Relaxed structures: CsKLiP

In CsKLiP, every P atom was replaced by Sb or Bi. Each began in the structure of CsKLiP, and the atoms and the lattice relaxed within its symmetry.

CsKLiP (R3m), relaxed in PBEsol (VASP) (doubtful: two programs disagree under PBEsol):
{"group": "R3m", "cell": {"a": 4.64, "c": 23.547}, "sites": [["Cs", "3a", 0, 0, 0.0015], ["K", "3a", 0, 0, 0.8334], ["Li", "3a", 0, 0, 0.5741], ["P", "3a", 0, 0, 0.2416]]}

CsKLiP (R3m), relaxed in r2SCAN (VASP) (doubtful: two programs disagree under PBEsol):
{"group": "R3m", "cell": {"a": 4.722, "c": 22.752}, "sites": [["Cs", "3a", 0, 0, 0.9944], ["K", "3a", 0, 0, 0.1681], ["Li", "3a", 0, 0, 0.427], ["P", "3a", 0, 0, 0.7598]]}

CsKLiP (R3m), relaxed in r2SCAN+rVV10 (VASP) (doubtful: it relaxed to a cell whose proportions differ from the given one's by over 8%):
{"group": "R3m", "cell": {"a": 4.731, "c": 20.935}, "sites": [["Cs", "3a", 0, 0, 0.9874], ["K", "3a", 0, 0, 0.1735], ["Li", "3a", 0, 0, 0.4276], ["P", "3a", 0, 0, 0.7608]]}

CsKLiP (R3m), relaxed in SCAN+rVV10 (VASP) (doubtful: it relaxed to a cell whose proportions differ from the given one's by over 8%):
{"group": "R3m", "cell": {"a": 4.719, "c": 21.203}, "sites": [["Cs", "3a", 0, 0, 0.0113], ["K", "3a", 0, 0, 0.8269], ["Li", "3a", 0, 0, 0.5731], ["P", "3a", 0, 0, 0.2393]]}

CsKLiSb (R3m), relaxed in PBEsol (VASP) (doubtful: two programs disagree under PBEsol):
{"group": "R3m", "cell": {"a": 5.185, "c": 20.897}, "sites": [["Cs", "3a", 0, 0, 0.9841], ["K", "3a", 0, 0, 0.1752], ["Li", "3a", 0, 0, 0.4285], ["Sb", "3a", 0, 0, 0.7616]]}

CsKLiSb (R3m), relaxed in r2SCAN (VASP) (doubtful: two programs disagree under PBEsol):
{"group": "R3m", "cell": {"a": 5.267, "c": 20.855}, "sites": [["Cs", "3a", 0, 0, 0.0182], ["K", "3a", 0, 0, 0.8249], ["Li", "3a", 0, 0, 0.5705], ["Sb", "3a", 0, 0, 0.2371]]}

CsKLiSb (R3m), relaxed in SCAN+rVV10 (VASP):
{"group": "R3m", "cell": {"a": 5.241, "c": 20.266}, "sites": [["Cs", "3a", 0, 0, 0.0201], ["K", "3a", 0, 0, 0.8223], ["Li", "3a", 0, 0, 0.5708], ["Sb", "3a", 0, 0, 0.2374]]}

CsKLiBi (R3m), relaxed in PBEsol (VASP) (doubtful: two programs disagree under PBEsol):
{"group": "R3m", "cell": {"a": 5.294, "c": 20.88}, "sites": [["Bi", "3a", 0, 0, 0.2384], ["Cs", "3a", 0, 0, 0.0173], ["K", "3a", 0, 0, 0.8239], ["Li", "3a", 0, 0, 0.571]]}

CsKLiBi (R3m), relaxed in r2SCAN (VASP) (doubtful: two programs disagree under PBEsol):
{"group": "R3m", "cell": {"a": 5.371, "c": 20.983}, "sites": [["Bi", "3a", 0, 0, 0.7629], ["Cs", "3a", 0, 0, 0.9812], ["K", "3a", 0, 0, 0.1753], ["Li", "3a", 0, 0, 0.43]]}

CsKLiBi (R3m), relaxed in r2SCAN+rVV10 (VASP):
{"group": "R3m", "cell": {"a": 5.363, "c": 20.288}, "sites": [["Bi", "3a", 0, 0, 0.2377], ["Cs", "3a", 0, 0, 0.0213], ["K", "3a", 0, 0, 0.8215], ["Li", "3a", 0, 0, 0.5701]]}

CsKLiBi (R3m), relaxed in SCAN+rVV10 (VASP):
{"group": "R3m", "cell": {"a": 5.341, "c": 20.381}, "sites": [["Bi", "3a", 0, 0, 0.762], ["Cs", "3a", 0, 0, 0.9791], ["K", "3a", 0, 0, 0.1771], ["Li", "3a", 0, 0, 0.4312]]}
